LiCuAg3Zn4 (Imm2)

LiCuAg3Zn4 was modelled from AuAg4Zn4 (I4/mmm) by replacing Au by Li, then replacing 25% of the Ag by Cu in an ordered pattern.

Method
r2SCAN: meta-GGA DFT (our DFT code), gave the structure
HSE06: hybrid DFT (our DFT code), relaxed for itself
PBEsol: plane-wave DFT (our DFT code), relaxed for itself
SevenNet-0: machine-learned potential, relaxed for itself

Computing times, on virtual CPUs of a shared AMD EPYC server
Method | k-points | One run
r2SCAN (our DFT code) | 8×8×8 | 2.3 min on 1 CPU
r2SCAN (VASP) | 8×8×8 | not given
PBEsol (our DFT code) | 8×8×8 | 98 s on 1 CPU
r2SCAN+SOC (our DFT code) | 8×8×8 | 2.2 min on 2 CPUs
HSE06 (our DFT code) | 8×8×8 | 86 s on 12 CPUs
HSE03 (our DFT code) | 8×8×8 | 1.9 min on 12 CPUs
SevenNet-0 | n/a | under 1 s on 1 CPU
One run is the wall time to compute the 9-atom cell from scratch, at fixed geometry with those k-points, plus any analysis of its bands, orbitals and charges, which differs between methods.

HSE06 tends to make a metal's bands too wide and its moments too large, so a GGA is often nearer to measurement. The density of states is a broadened average over interpolated bands, and can be 20% or more from the value at the Fermi level itself. The k-mesh alone can make changes of about 3% in the density of states, so its trend here is hardly resolved.

Structure
data_LiCuAg3Zn4
_symmetry_space_group_name_H-M 'Imm2'
_symmetry_Int_Tables_number 44
_cell_length_a 3.958
_cell_length_b 8.124
_cell_length_c 8.216
_cell_angle_alpha 90
_cell_angle_beta 90
_cell_angle_gamma 90
loop_
_atom_site_label
_atom_site_fract_x
_atom_site_fract_y
_atom_site_fract_z
Zn1 0 0.3259 0.332
Zn2 0 0.3416 0.67
Cu1 0 0 0.3197
Ag1 0 0 0.6792
Ag2 0 0.3242 0.9965
Li1 0 0 0.0041

Properties
Property | r2SCAN | HSE06 | PBEsol | SevenNet-0
Formation energy (eV/atom) | −0.066 | −0.089 | −0.087 | −0.104
Volume per atom (Å³) | 14.68 | 15.24 | 14.35 | 15.37
Bulk modulus (GPa) | n/a | n/a | n/a | 78
Density of states within 0.4 eV of E_F (states/eV per atom) | 0.26 | 0.23 | 0.27 | n/a

It has no band gap in r2SCAN. It has none in HSE06 or HSE03 either.

Stability
At 0 K, SevenNet-0 finds no imaginary vibration in a supercell of 72 atoms. Its r2SCAN energy of mixing from LiAg4Zn4 and LiCu4Zn4 in the I4/mmm structure is +20 meV/atom.